Relaxed structures: Pt4S3Se5

Sheets with different numbers of (100) layers were taken from layered Pt4S3Se5, stacked as in the bulk. Indices refer to the conventional cell of the ordered crystal (Pm). On the hexagonal axes of the simpler crystal in which S and Se aren't told apart, (100) is of the type {0001}. Each sheet stands free in vacuum, and its atoms and in-plane lattice relaxed.

Pt4S3Se5 (Pm), relaxed in rVV10 (our DFT code):
{"group": "Pm", "cell": {"a": 5.17, "b": 3.74, "c": 12.969, "beta": 90.53}, "sites": [["Pt", "1a", 0.9956, 0, 0.251], ["Pt", "1a", 0.998, 0, 0.7469], ["Pt", "1b", 0.0079, 0.5, 0.0034], ["Pt", "1b", 0.9899, 0.5, 0.4987], ["S", "1b", 0.2176, 0.5, 0.3358], ["S", "1b", 0.7662, 0.5, 0.6634], ["S", "1b", 0.7733, 0.5, 0.1661], ["Se", "1a", 0.2609, 0, 0.5801], ["Se", "1a", 0.2741, 0, 0.0874], ["Se", "1a", 0.7202, 0, 0.4158], ["Se", "1a", 0.7432, 0, 0.9178], ["Se", "1b", 0.253, 0.5, 0.8336]]}

Pt4S3Se5 (Pm), relaxed in r2SCAN+D3(BJ) (our DFT code):
{"group": "Pm", "cell": {"a": 5.253, "b": 3.653, "c": 12.661, "beta": 90.45}, "sites": [["Pt", "1a", 0.9955, 0, 0.2509], ["Pt", "1a", 0.9985, 0, 0.7471], ["Pt", "1b", 0.0075, 0.5, 0.0031], ["Pt", "1b", 0.9905, 0.5, 0.4988], ["S", "1b", 0.212, 0.5, 0.3354], ["S", "1b", 0.7729, 0.5, 0.6641], ["S", "1b", 0.7789, 0.5, 0.1661], ["Se", "1a", 0.2518, 0, 0.5803], ["Se", "1a", 0.2637, 0, 0.0875], ["Se", "1a", 0.7305, 0, 0.4157], ["Se", "1a", 0.7522, 0, 0.9176], ["Se", "1b", 0.2461, 0.5, 0.8333]]}

A sheet of Pt4S3Se5 (Pm), 1 layer, relaxed in HSE06+D3 (VASP):
12
Lattice="3.6092 0 0 0 12.5056 0 0 0 15.8635" pbc="T T F"
Se 0 7.282 6.512
Se 0 1.04 6.643
S 1.805 4.175 6.769
S 1.805 10.433 6.755
Pt 1.805 6.264 7.895
Pt 0 9.368 7.897
Pt 0 3.16 7.969
Pt 1.805 12.471 7.981
S 1.805 8.325 9.046
Se 1.805 2.083 9.279
Se 0 5.273 9.289
Se 0 11.411 9.322

A sheet of Pt4S3Se5 (Pm), 1 layer, relaxed in rVV10 (our DFT code):
12
Lattice="3.6902 0 0 0 12.7863 0 0 0 15.8635" pbc="T T F"
Se 0 7.443 6.462
Se 0 1.064 6.602
S 1.845 4.271 6.738
S 1.845 10.669 6.721
Pt 1.845 6.405 7.893
Pt 0 9.578 7.893
Pt 0 3.233 7.972
Pt 1.845 12.75 7.983
S 1.845 8.509 9.073
Se 1.845 2.128 9.32
Se 0 5.395 9.334
Se 0 11.666 9.367

A sheet of Pt4S3Se5 (Pm), 1 layer, relaxed in r2SCAN+D3(BJ) (our DFT code):
12
Lattice="3.621 0 0 0 12.5472 0 0 0 15.8635" pbc="T T F"
Se 0 7.306 6.497
Se 0 1.044 6.629
S 1.81 10.469 6.739
S 1.81 4.189 6.754
Pt 1.81 6.285 7.896
Pt 0 9.399 7.897
Pt 0 3.17 7.97
Pt 1.81 12.513 7.981
S 1.81 8.352 9.062
Se 1.81 2.089 9.294
Se 0 5.291 9.305
Se 0 11.45 9.336

A sheet of Pt4S3Se5 (Pm), 2 layers, relaxed in HSE06+D3 (VASP):
24
Lattice="3.6212 0 0 0 12.5504 0 0 0 21.0334" pbc="T T F"
Se 0 7.31 6.43
Se 0 1.042 6.548
S 1.811 4.205 6.676
S 1.811 10.472 6.672
Pt 1.811 6.292 7.813
Pt 0 9.405 7.811
Pt 0 3.176 7.866
Pt 1.811 12.52 7.89
S 1.811 8.364 8.947
Se 1.811 2.099 9.156
Se 0 5.286 9.18
Se 0 11.459 9.214
Se 0 7.37 11.795
Se 0 1.071 11.92
S 1.811 4.236 12.026
S 1.811 10.502 12.055
Pt 1.811 6.33 13.146
Pt 1.811 0.003 13.247
Pt 0 3.215 13.21
Pt 0 9.443 13.184
S 1.811 8.384 14.318
Se 1.811 2.139 14.519
Se 0 5.329 14.532
Se 0 11.505 14.6

A sheet of Pt4S3Se5 (Pm), 2 layers, relaxed in rVV10 (our DFT code):
24
Lattice="3.7107 0 0 0 12.8601 0 0 0 21.0334" pbc="T T F"
Se 0 7.488 6.423
Se 0 1.061 6.537
S 1.855 4.315 6.677
S 1.855 10.725 6.682
Pt 0 3.253 7.898
Pt 1.855 6.446 7.852
Pt 0 9.633 7.854
Pt 1.855 12.825 7.928
S 1.855 8.564 9.019
Se 1.855 2.15 9.222
Se 0 5.412 9.259
Se 0 11.743 9.298
Se 0 7.556 11.707
Se 0 1.095 11.848
S 1.855 4.345 11.953
S 1.855 10.765 11.987
Pt 1.855 6.49 13.1
Pt 0 9.679 13.143
Pt 1.855 0.002 13.217
Pt 0 3.299 13.171
S 1.855 8.589 14.306
Se 1.855 2.195 14.522
Se 0 5.467 14.536
Se 0 11.79 14.616

A sheet of Pt4S3Se5 (Pm), 2 layers, relaxed in r2SCAN+D3(BJ) (our DFT code):
24
Lattice="3.6347 0 0 0 12.5916 0 0 0 21.0334" pbc="T T F"
Se 0 7.326 6.421
Se 0 1.038 6.533
S 1.817 4.215 6.663
S 1.817 10.499 6.659
Pt 1.817 6.306 7.821
Pt 0 9.429 7.817
Pt 0 3.179 7.869
Pt 1.817 12.555 7.892
S 1.817 8.385 8.97
Se 1.817 2.099 9.171
Se 0 5.294 9.201
Se 0 11.492 9.232
Se 0 7.402 11.772
Se 0 1.08 11.906
S 1.817 4.254 12.006
S 1.817 10.545 12.034
Pt 1.817 6.358 13.137
Pt 1.817 0.01 13.247
Pt 0 3.232 13.207
Pt 0 9.482 13.177
S 1.817 8.417 14.328
Se 1.817 2.153 14.534
Se 0 5.356 14.542
Se 0 11.548 14.615
